Relaxed structures: Ga3Al4P6As

In Ga3Al4P6As, one Ga atom in 9 (next to 4 P) was replaced by Ge or Pb. All runs used one cell of 42 atoms, in which the atoms and the lattice relaxed.

Ga3Al4P6As (R3m), relaxed in HSE06:
{"group": "R3m", "cell": {"a": 3.891, "c": 66.681}, "sites": [["Al", "3a", 0, 0, 0.1436], ["Al", "3a", 0, 0, 0.2854], ["Al", "3a", 0, 0, 0.8576], ["Al", "3a", 0, 0, 0.9993], ["As", "3a", 0, 0, 0.393], ["Ga", "3a", 0, 0, 0.4297], ["Ga", "3a", 0, 0, 0.5714], ["Ga", "3a", 0, 0, 0.7131], ["P", "3a", 0, 0, 0.1081], ["P", "3a", 0, 0, 0.2498], ["P", "3a", 0, 0, 0.5359], ["P", "3a", 0, 0, 0.6776], ["P", "3a", 0, 0, 0.822], ["P", "3a", 0, 0, 0.9637]]}

Ge substituting for Ga (next to 4 P) in Ga3Al4P6As (R3m), 1 in 9, spin-polarized, relaxed in r2SCAN:
42
Lattice="-0.0001 6.7488 0.0018 -5.8446 -3.3743 0.0018 -1.9583 1.1306 22.159" pbc="T T T"
Al -3.893 -0.002 0.042
Al -5.843 3.373 0.044
Al -1.946 3.374 0.042
P -3.893 -0.002 2.422
P -5.847 3.373 2.425
P -1.948 3.377 2.423
Al -5.841 1.123 3.189
Al -1.948 1.128 3.188
Al -3.899 4.498 3.19
P -5.806 1.102 5.564
P -1.952 1.172 5.564
P -3.939 4.478 5.566
Ge -1.949 5.625 6.299
Ga -5.847 -1.124 6.362
Ga -3.898 2.252 6.362
P -5.853 -1.12 8.709
P -3.904 2.254 8.709
P -1.957 5.629 8.687
Al -3.91 0.008 9.463
Al -5.847 3.382 9.465
Al -1.956 3.372 9.463
P -3.899 0.001 11.834
P -5.854 3.375 11.835
P -1.954 3.382 11.833
Al -5.849 1.128 12.61
Al -1.954 1.129 12.608
Al -3.903 4.502 12.609
P -5.852 1.129 14.979
P -1.956 1.13 14.977
P -3.905 4.503 14.979
Ga -5.853 -1.121 15.752
Ga -3.904 2.254 15.752
Ga -1.956 5.628 15.751
As -5.853 -1.12 18.199
As -3.905 2.255 18.199
As -1.956 5.628 18.198
Ga -3.904 0.004 19.064
Ga -5.853 3.379 19.069
Ga -1.956 3.379 19.067
P -3.904 0.005 21.429
P -5.853 3.379 21.435
P -1.956 3.379 21.433

Ge substituting for Ga (next to 4 P) in Ga3Al4P6As (R3m), 1 in 9, spin-polarized, relaxed in PBEsol:
42
Lattice="0.0004 6.7364 0.0022 -5.8337 -3.3686 0.0022 -1.9568 1.1298 22.1151" pbc="T T T"
Al -3.885 -0.003 0.043
Al -5.83 3.365 0.046
Al -1.941 3.367 0.043
P -3.887 -0.002 2.42
P -5.833 3.367 2.424
P -1.943 3.369 2.421
Al -5.832 1.121 3.184
Al -1.944 1.123 3.183
Al -3.889 4.49 3.185
P -5.804 1.105 5.556
P -1.95 1.165 5.557
P -3.928 4.474 5.559
Ge -1.948 5.616 6.29
Ga -5.839 -1.121 6.352
Ga -3.894 2.249 6.352
P -5.844 -1.117 8.692
P -3.899 2.252 8.692
P -1.956 5.62 8.671
Al -3.906 0.009 9.445
Al -5.837 3.377 9.447
Al -1.954 3.367 9.444
P -3.892 0.001 11.81
P -5.843 3.369 11.812
P -1.95 3.376 11.809
Al -5.839 1.125 12.584
Al -1.95 1.127 12.581
Al -3.896 4.494 12.583
P -1.954 1.129 14.947
P -3.899 4.496 14.95
P -5.842 1.127 14.95
Ga -5.843 -1.118 15.717
Ga -3.898 2.251 15.717
Ga -1.953 5.619 15.716
As -5.844 -1.118 18.161
As -3.899 2.251 18.161
As -1.953 5.619 18.16
Ga -3.898 0.005 19.028
Ga -5.843 3.373 19.033
Ga -1.954 3.374 19.03
P -3.898 0.005 21.388
P -5.842 3.373 21.392
P -1.953 3.373 21.39

Pb substituting for Ga (next to 4 P) in Ga3Al4P6As (R3m), 1 in 9, spin-polarized, relaxed in r2SCAN:
42
Lattice="-0.0002 6.7833 0.0001 -5.8746 -3.3915 0.0001 -1.9586 1.1308 22.3432" pbc="T T T"
P -3.89 -0.015 2.374
P -5.902 3.376 2.374
P -1.958 3.423 2.374
Al -5.836 1.108 3.145
Al -1.958 1.175 3.144
Al -3.955 4.5 3.144
P -5.636 0.993 5.501
P -1.958 1.408 5.499
P -4.156 4.384 5.499
Pb -1.959 5.653 6.338
Ga -5.875 -1.131 6.411
Ga -3.916 2.262 6.411
P -5.875 -1.13 8.793
P -3.917 2.262 8.793
P -1.959 5.653 9.021
Al -3.94 0.014 9.62
Al -5.852 3.405 9.621
Al -1.959 3.365 9.621
P -3.931 0.009 11.996
P -5.86 3.4 11.997
P -1.958 3.375 11.996
Al -5.882 1.135 12.764
Al -1.958 1.121 12.764
Al -3.909 4.527 12.764
P -5.878 1.133 15.135
P -1.96 1.125 15.135
P -3.913 4.526 15.135
Ga -5.877 -1.131 15.897
Ga -3.917 2.264 15.897
Ga -1.957 5.652 15.91
As -5.878 -1.132 18.346
As -3.917 2.265 18.346
As -1.955 5.651 18.355
Ga -3.918 0.001 19.193
Ga -5.874 3.393 19.216
Ga -1.958 3.39 19.216
P -3.918 0.001 21.553
P -5.875 3.393 21.586
P -1.959 3.391 21.586
Al -5.865 1.125 22.338
Al -1.97 1.124 22.338
Al -3.917 4.535 22.338

Pb substituting for Ga (next to 4 P) in Ga3Al4P6As (R3m), 1 in 9, spin-polarized, relaxed in PBEsol:
42
Lattice="-0.0001 6.7713 -0.0001 -5.8642 -3.3855 -0.0001 -1.9543 1.1283 22.285" pbc="T T T"
P -3.882 -0.016 2.374
P -5.892 3.369 2.373
P -1.955 3.418 2.374
Al -5.826 1.107 3.141
Al -1.955 1.173 3.139
Al -3.948 4.492 3.139
P -5.627 0.992 5.495
P -1.954 1.405 5.492
P -4.149 4.375 5.492
Pb -1.956 5.644 6.309
Ga -5.864 -1.129 6.403
Ga -3.909 2.257 6.403
P -5.864 -1.129 8.771
P -3.909 2.257 8.771
P -1.954 5.642 8.98
Al -3.932 0.013 9.59
Al -5.841 3.398 9.591
Al -1.954 3.359 9.591
P -3.922 0.008 11.961
P -5.849 3.393 11.962
P -1.954 3.369 11.962
Al -5.871 1.133 12.727
Al -1.954 1.118 12.727
Al -3.9 4.519 12.727
P -5.867 1.13 15.094
P -1.956 1.123 15.094
P -3.905 4.518 15.094
Ga -5.867 -1.13 15.85
Ga -3.909 2.26 15.85
Ga -1.952 5.641 15.864
As -5.868 -1.131 18.295
As -3.909 2.262 18.295
As -1.95 5.64 18.305
Ga -3.91 0.001 19.142
Ga -5.862 3.386 19.169
Ga -1.954 3.383 19.169
P -3.91 0.001 21.496
P -5.864 3.386 21.533
P -1.955 3.385 21.533
Al -5.853 1.122 22.282
Al -1.967 1.121 22.282
Al -3.909 4.528 22.282
